Crystal record: Ti3Zn2Ga (P-3m1)

This crystal was built from Sc3Zn2Ga (P-3m1) by replacing Sc by Ti.

Structure relaxed by r2SCAN in a DFT program. Relaxed separately: PBEsol.

Computing times, on virtual CPUs of a shared AMD EPYC server
Method | k-points | One run
r2SCAN | 9×9×6 | 26 s on 1 CPU
PBEsol | 9×9×6 | 16 s on 1 CPU
r2SCAN+SOC | 9×9×6 | 50 s on 1 CPU
HSE06 | 7×7×5 | 42 s on 2 CPUs
PBEsol+DMFT (w2dynamics) | 10×10×8 | not given
One run is the wall time to compute the 6-atom cell from scratch, at fixed geometry with those k-points, plus any analysis of its bands, orbitals and charges, which differs between methods. DMFT's k-points and times are for primitive cells, which can have fewer atoms, and one run covers its bands and all the iterations of its loop.

The plasma energy is the unscreened one, from the bands' slopes on the Fermi surface, which was sampled on a fine grid of its own, and not on the k-mesh. It is not the plasmon's energy, which is shifted by transitions between bands. Among metals that have been measured, Drude fits to optical data mostly come within 10% of such values for simple and noble metals. They are up to about 40% lower for transition metals and their compounds, and lower still for strongly correlated ones. The mean over directions is a root mean square. The product ρλ of resistivity and mean free path follows from the Fermi surface alone, which was sampled on a fine grid of its own, and not on the k-mesh. It assumes one mean free path λ for all electrons, and gives neither ρ nor λ by itself. The smaller it is, the less resistivity a thin film's or wire's surfaces add. As a guide to real films it is rough: among metals that have been measured, fits to resistivity against thickness match it for some, and are larger for most, at times tenfold. The mean over directions is a harmonic one.

data_Ti3Zn2Ga
_symmetry_space_group_name_H-M 'P-3m1'
_symmetry_Int_Tables_number 164
_cell_length_a 4.426
_cell_length_b 4.426
_cell_length_c 5.422
_cell_angle_alpha 90
_cell_angle_beta 90
_cell_angle_gamma 120
loop_
_atom_site_label
_atom_site_fract_x
_atom_site_fract_y
_atom_site_fract_z
Ti1 0 0 0
Ti2 0.3333 0.6667 0.3376
Zn1 0.6667 0.3333 0.1544
Ga1 0 0 0.5

Property | r2SCAN | PBEsol
Formation energy (eV/atom) | −0.315 | −0.296
Volume per atom (Å³) | 15.33 | 15.01
Drude plasma energy (mean over directions), in eV | 2.95 | 2.86
Resistivity times mean free path, ρλ (mean over directions), in 10⁻¹⁶ Ω m² | 15.2 | 14.3

It has no band gap in r2SCAN, and the states at the Fermi level are mainly Ti d. It has none in HSE06 either. Dynamical mean-field theory (PBEsol+DMFT in w2dynamics; U = 3.7 eV and J = 0.57 eV on Ti d) describes the paramagnet at 600 K. Such results depend on U and J. The paramagnet is a Fermi liquid. It has a mass enhancement of 1.3 and no large unscreened d moment.

At 0 K, PBEsol finds it unstable against strain.